Relaxed structures: Sc6RuGa2

Films of Sc6RuGa2 with (10-10) faces were cut to different thicknesses. Each has the bulk's composition, and bare surfaces. Indices refer to the conventional cell of the ordered crystal (P-62m). The in-plane lattice was held at the bulk's, and all atoms relaxed.

Sc6RuGa2 (P-62m), relaxed in PBEsol:
{"group": "P-62m", "cell": {"a": 7.606, "c": 3.602}, "sites": [["Ga", "2d", "1/3", "2/3", 0.5], ["Ru", "1a", 0, 0, 0], ["Sc", "3f", 0, 0.6038, 0], ["Sc", "3g", 0, 0.2529, 0.5]]}

The (10-10) surface of Sc6RuGa2 (P-62m), 6.6 Å film, relaxed in r2SCAN:
9
Lattice="7.6185 0 0 0 3.713 0 0 0 18.22" pbc="T T F"
Sc 5.575 0 6.58
Ga 7.571 1.856 7.022
Sc 2.781 1.856 7.461
Sc 0.706 0 9.11
Ru 3.703 0 9.11
Sc 5.639 1.856 9.11
Sc 2.781 1.856 10.759
Ga 7.571 1.856 11.198
Sc 5.575 0 11.64

The (10-10) surface of Sc6RuGa2 (P-62m), 6.6 Å film, relaxed in PBEsol:
9
Lattice="7.6058 0 0 0 3.6022 0 0 0 18.22" pbc="T T F"
Sc 5.513 0 6.579
Ga 7.56 1.801 7.044
Sc 2.791 1.801 7.435
Sc 0.774 0 9.11
Ru 3.683 0 9.11
Sc 5.646 1.801 9.11
Sc 2.791 1.801 10.785
Ga 7.56 1.801 11.176
Sc 5.513 0 11.641

The (10-10) surface of Sc6RuGa2 (P-62m), 13.2 Å film, relaxed in r2SCAN:
18
Lattice="7.6185 0 0 0 3.713 0 0 0 24.807" pbc="T T F"
Sc 5.583 0 6.636
Ga 7.571 1.856 7.072
Sc 2.784 1.856 7.316
Ru 3.738 0 8.85
Sc 0.736 0 9.138
Sc 5.653 1.856 9.146
Sc 2.899 1.856 10.65
Ga 7.583 1.856 11.329
Sc 5.355 0 11.854
Sc 1.546 0 12.953
Ga 3.774 1.856 13.478
Sc 6.708 1.856 14.157
Sc 4.545 0 15.669
Sc 1.843 1.856 15.661
Ru 7.547 0 15.957
Sc 6.593 1.856 17.491
Ga 3.762 1.856 17.735
Sc 1.773 0 18.171

The (10-10) surface of Sc6RuGa2 (P-62m), 13.2 Å film, relaxed in PBEsol:
18
Lattice="7.6058 0 0 0 3.6022 0 0 0 24.807" pbc="T T F"
Sc 5.505 0 6.648
Ga 7.534 1.801 7.085
Sc 2.747 1.801 7.303
Ru 3.725 0 8.837
Sc 0.783 0 9.14
Sc 5.654 1.801 9.174
Sc 2.917 1.801 10.681
Ga 7.599 1.801 11.319
Sc 5.369 0 11.829
Sc 1.566 0 12.978
Ga 3.796 1.801 13.488
Sc 6.72 1.801 14.126
Sc 1.851 1.801 15.633
Sc 4.586 0 15.667
Ru 7.528 0 15.97
Sc 6.55 1.801 17.504
Ga 3.731 1.801 17.722
Sc 1.702 0 18.159

The (10-10) surface of Sc6RuGa2 (P-62m), 19.8 Å film, relaxed in r2SCAN:
27
Lattice="7.6185 0 0 0 3.713 0 0 0 31.3941" pbc="T T F"
Sc 5.592 0 6.633
Ga 7.587 1.856 7.059
Sc 2.802 1.856 7.336
Ru 3.757 0 8.879
Sc 0.751 0 9.124
Sc 5.665 1.856 9.143
Sc 2.882 1.856 10.684
Ga 7.612 1.856 11.302
Sc 5.336 0 11.798
Sc 1.517 0 13.033
Ga 3.778 1.856 13.482
Sc 6.654 1.856 14.063
Sc 4.542 0 15.697
Ru 7.603 0 15.697
Sc 1.886 1.856 15.697
Sc 6.654 1.856 17.331
Ga 3.778 1.856 17.912
Sc 1.517 0 18.361
Sc 5.336 0 19.596
Ga 7.612 1.856 20.092
Sc 2.882 1.856 20.71
Sc 0.751 0 22.27
Sc 5.665 1.856 22.251
Ru 3.757 0 22.515
Sc 2.802 1.856 24.058
Ga 7.587 1.856 24.335
Sc 5.592 0 24.761

The (10-10) surface of Sc6RuGa2 (P-62m), 19.8 Å film, relaxed in PBEsol:
27
Lattice="7.6058 0 0 0 3.6022 0 0 0 31.3941" pbc="T T F"
Sc 5.497 0 6.654
Ga 7.532 1.801 7.075
Sc 2.748 1.801 7.323
Ru 3.731 0 8.86
Sc 0.78 0 9.132
Sc 5.655 1.801 9.178
Sc 2.892 1.801 10.71
Ga 0.013 1.801 11.305
Sc 5.343 0 11.788
Sc 1.527 0 13.061
Ga 3.796 1.801 13.49
Sc 6.66 1.801 14.046
Ru 0.011 0 15.697
Sc 4.592 0 15.697
Sc 1.926 1.801 15.697
Sc 6.66 1.801 17.348
Ga 3.796 1.801 17.904
Sc 1.527 0 18.333
Sc 5.343 0 19.606
Ga 0.013 1.801 20.089
Sc 2.892 1.801 20.684
Sc 5.655 1.801 22.216
Sc 0.78 0 22.262
Ru 3.731 0 22.534
Sc 2.748 1.801 24.072
Ga 7.532 1.801 24.319
Sc 5.497 0 24.74
